Relaxed structures: CdZnTe2

In CdZnTe2, every Cd atom was replaced by Mg or Pb. Each began in the structure of CdZnTe2, and the atoms and the lattice relaxed within its symmetry.

CdZnTe2 (P-4m2), relaxed in SCAN (VASP):
{"group": "P-4m2", "cell": {"a": 4.448, "c": 6.358}, "sites": [["Cd", "1d", 0, 0, 0.5], ["Te", "2g", 0, 0.5, 0.7705], ["Zn", "1b", 0.5, 0.5, 0]]}

CdZnTe2 (P-4m2), relaxed in revPBE+D3 (SIESTA):
{"group": "P-4m2", "cell": {"a": 4.476, "c": 6.367}, "sites": [["Cd", "1d", 0, 0, 0.5], ["Te", "2g", 0, 0.5, 0.7677], ["Zn", "1b", 0.5, 0.5, 0]]}

MgZnTe2 (P-4m2), relaxed in revPBE+D3 (SIESTA):
{"group": "P-4m2", "cell": {"a": 4.458, "c": 6.289}, "sites": [["Mg", "1d", 0, 0, 0.5], ["Te", "2g", 0, 0.5, 0.7612], ["Zn", "1b", 0.5, 0.5, 0]]}

PbZnTe2 (P-4m2), unstable to distortion according to a learned potential, relaxed in SCAN (VASP):
{"group": "P-4m2", "cell": {"a": 4.503, "c": 7.2}, "sites": [["Pb", "1d", 0, 0, 0.5], ["Te", "2g", 0, 0.5, 0.8009], ["Zn", "1b", 0.5, 0.5, 0]]}

PbZnTe2 (P-4m2), unstable to distortion according to a learned potential, relaxed in revPBE+D3 (SIESTA):
{"group": "P-4m2", "cell": {"a": 4.604, "c": 7.141}, "sites": [["Pb", "1d", 0, 0, 0.5], ["Te", "2g", 0, 0.5, 0.7994], ["Zn", "1b", 0.5, 0.5, 0]]}

MgZnTe2 (P-4m2), held on the lattice of CdZnTe2, relaxed in PBEsol (GPAW):
{"group": "P-4m2", "cell": {"a": 4.415, "c": 6.302}, "sites": [["Mg", "1d", 0, 0, 0.5], ["Te", "2g", 0, 0.5, 0.767], ["Zn", "1b", 0.5, 0.5, 0]]}

MgZnTe2 (P-4m2), held on the lattice of CdZnTe2, relaxed in revPBE+D3 (SIESTA):
{"group": "P-4m2", "cell": {"a": 4.476, "c": 6.367}, "sites": [["Mg", "1d", 0, 0, 0.5], ["Te", "2g", 0, 0.5, 0.7614], ["Zn", "1b", 0.5, 0.5, 0]]}
